Relaxed structures: Ar

Biaxial strain was applied to pure Ar in the (111) plane. Positive strain is tensile. The atoms and the rest of the lattice relaxed, so that the only stress is the imposed one.

Ar (Fm-3m), relaxed in SCAN+rVV10 (VASP):
{"group": "Fm-3m", "cell": {"a": 5.087}, "sites": [["Ar", "4a", 0, 0, 0]]}

Ar (Fm-3m), -0.8% biaxial strain in the (111) plane, relaxed in HSE06+D3 (VASP):
{"group": "R-3m", "cell": {"a": 3.887, "c": 9.649}, "sites": [["Ar", "3a", 0, 0, 0]]}

Ar (Fm-3m), -0.8% biaxial strain in the (111) plane, relaxed in rVV10 (Quantum ESPRESSO):
{"group": "R-3m", "cell": {"a": 3.611, "c": 8.952}, "sites": [["Ar", "3a", 0, 0, 0]]}

Ar (Fm-3m), -0.8% biaxial strain in the (111) plane, relaxed in r2SCAN+D3(BJ) (our DFT code):
{"group": "R-3m", "cell": {"a": 3.715, "c": 9.204}, "sites": [["Ar", "3a", 0, 0, 0]]}

Ar (Fm-3m), -0.8% biaxial strain in the (111) plane, relaxed in LDA (ABINIT):
{"group": "R-3m", "cell": {"a": 3.461, "c": 8.587}, "sites": [["Ar", "3a", 0, 0, 0]]}

Ar (Fm-3m), -0.8% biaxial strain in the (111) plane, relaxed in SCAN+rVV10 (VASP):
{"group": "R-3m", "cell": {"a": 3.568, "c": 8.836}, "sites": [["Ar", "3a", 0, 0, 0]]}

Ar (Fm-3m), +0.8% biaxial strain in the (111) plane, relaxed in HSE06+D3 (VASP):
{"group": "R-3m", "cell": {"a": 3.949, "c": 9.579}, "sites": [["Ar", "3a", 0, 0, 0]]}

Ar (Fm-3m), +0.8% biaxial strain in the (111) plane, relaxed in rVV10 (Quantum ESPRESSO):
{"group": "R-3m", "cell": {"a": 3.669, "c": 8.882}, "sites": [["Ar", "3a", 0, 0, 0]]}

Ar (Fm-3m), +0.8% biaxial strain in the (111) plane, relaxed in r2SCAN+D3(BJ) (our DFT code):
{"group": "R-3m", "cell": {"a": 3.775, "c": 9.142}, "sites": [["Ar", "3a", 0, 0, 0]]}

Ar (Fm-3m), +0.8% biaxial strain in the (111) plane, relaxed in LDA (ABINIT):
{"group": "R-3m", "cell": {"a": 3.517, "c": 8.505}, "sites": [["Ar", "3a", 0, 0, 0]]}

Ar (Fm-3m), +0.8% biaxial strain in the (111) plane, relaxed in SCAN+rVV10 (VASP):
{"group": "R-3m", "cell": {"a": 3.625, "c": 8.776}, "sites": [["Ar", "3a", 0, 0, 0]]}

Ar (Fm-3m), +1.6% biaxial strain in the (111) plane, relaxed in HSE06+D3 (VASP):
{"group": "R-3m", "cell": {"a": 3.981, "c": 9.541}, "sites": [["Ar", "3a", 0, 0, 0]]}

Ar (Fm-3m), +1.6% biaxial strain in the (111) plane, relaxed in rVV10 (Quantum ESPRESSO):
{"group": "R-3m", "cell": {"a": 3.698, "c": 8.845}, "sites": [["Ar", "3a", 0, 0, 0]]}

Ar (Fm-3m), +1.6% biaxial strain in the (111) plane, relaxed in r2SCAN+D3(BJ) (our DFT code):
{"group": "R-3m", "cell": {"a": 3.805, "c": 9.11}, "sites": [["Ar", "3a", 0, 0, 0]]}

Ar (Fm-3m), +1.6% biaxial strain in the (111) plane, relaxed in LDA (ABINIT):
{"group": "R-3m", "cell": {"a": 3.545, "c": 8.463}, "sites": [["Ar", "3a", 0, 0, 0]]}

Ar (Fm-3m), +1.6% biaxial strain in the (111) plane, relaxed in SCAN+rVV10 (VASP):
{"group": "R-3m", "cell": {"a": 3.654, "c": 8.749}, "sites": [["Ar", "3a", 0, 0, 0]]}

Ar (Fm-3m), +1.6% biaxial strain in the (111) plane, other dimensions held, relaxed in HSE06+D3 (VASP):
{"group": "R-3m", "cell": {"a": 3.981, "c": 9.597}, "sites": [["Ar", "3a", 0, 0, 0]]}

Ar (Fm-3m), +1.6% biaxial strain in the (111) plane, other dimensions held, relaxed in rVV10 (Quantum ESPRESSO):
{"group": "R-3m", "cell": {"a": 3.698, "c": 8.917}, "sites": [["Ar", "3a", 0, 0, 0]]}

Ar (Fm-3m), +1.6% biaxial strain in the (111) plane, other dimensions held, relaxed in r2SCAN+D3(BJ) (our DFT code):
{"group": "R-3m", "cell": {"a": 3.805, "c": 9.173}, "sites": [["Ar", "3a", 0, 0, 0]]}

Ar (Fm-3m), +1.6% biaxial strain in the (111) plane, other dimensions held, relaxed in LDA (ABINIT):
{"group": "R-3m", "cell": {"a": 3.545, "c": 8.547}, "sites": [["Ar", "3a", 0, 0, 0]]}

Ar (Fm-3m), +1.6% biaxial strain in the (111) plane, other dimensions held, relaxed in SCAN+rVV10 (VASP):
{"group": "R-3m", "cell": {"a": 3.654, "c": 8.81}, "sites": [["Ar", "3a", 0, 0, 0]]}
